Computed properties of BaSr3Pd2Ag6Ga8 (Fmm2)

BaSr3Pd2Ag6Ga8 was modelled from Ba2PdAu3Ga4 (P-4m2) by replacing Au by Ag, then replacing 75% of the Ba by Sr in an ordered pattern.

r2SCAN: meta-GGA DFT (our DFT code), gave the structure
HSE06: hybrid DFT (our DFT code), relaxed for itself
PBEsol: plane-wave DFT (our DFT code), relaxed for itself

Computing times, on virtual CPUs of a shared AMD EPYC server
Method | k-points | One run
r2SCAN (our DFT code) | 5×5×5 | 3.4 min on 2 CPUs
r2SCAN (VASP) | 5×5×5 | not given
PBEsol (our DFT code) | 5×5×5 | 2.4 min on 2 CPUs
r2SCAN+SOC (our DFT code) | 5×5×5 | 3.9 min on 8 CPUs
HSE06 (our DFT code) | 5×5×5 | 2.7 min on 16 CPUs
One run is the wall time to compute the 20-atom cell from scratch, at fixed geometry with those k-points, plus any analysis of its bands, orbitals and charges, which differs between methods.

HSE06 tends to make a metal's bands too wide and its moments too large, so a GGA is often nearer to measurement. The density of states is a broadened average over interpolated bands, and can be 20% or more from the value at the Fermi level itself.

The crystal is orthorhombic (Fmm2). Its primitive cell in extended XYZ format, in Å:
20
Lattice="-4.5201 4.527 0 -4.5201 -4.527 0 4.5201 0 10.6533" pbc="T T T"
Ga -2.26 -2.48 5.293
Ga -2.26 2.48 5.293
Ga 0.213 0 5.297
Ga -4.733 0 5.297
Ga 0 2.264 9.446
Ga 0 -2.264 9.446
Ga -6.78 0 1.054
Ga -2.26 0 1.427
Pd -0.084 0 0.035
Pd -4.436 0 0.035
Sr -4.52 -2.264 2.658
Sr -4.52 2.264 2.658
Sr 2.26 0 8.09
Ba -2.26 0 7.915
Ag -2.26 -2.162 0.037
Ag -2.26 2.162 0.037
Ag 0 2.264 6.73
Ag 0 -2.264 6.73
Ag -6.78 0 3.604
Ag -2.26 0 4.143

Method | Formation energy (eV/atom) | Volume per atom (Å³) | Density of states within 0.4 eV of E_F (states/eV per atom)
r2SCAN | −0.405 | 21.80 | 0.49
HSE06 | −0.399 | 22.29 | 0.42
PBEsol | −0.403 | 21.11 | 0.52

It has no band gap in r2SCAN. It has none in HSE06 either.

At 0 K, the machine-learned potential PET-MAD-S 1.6 finds no imaginary vibration in a supercell of 80 atoms.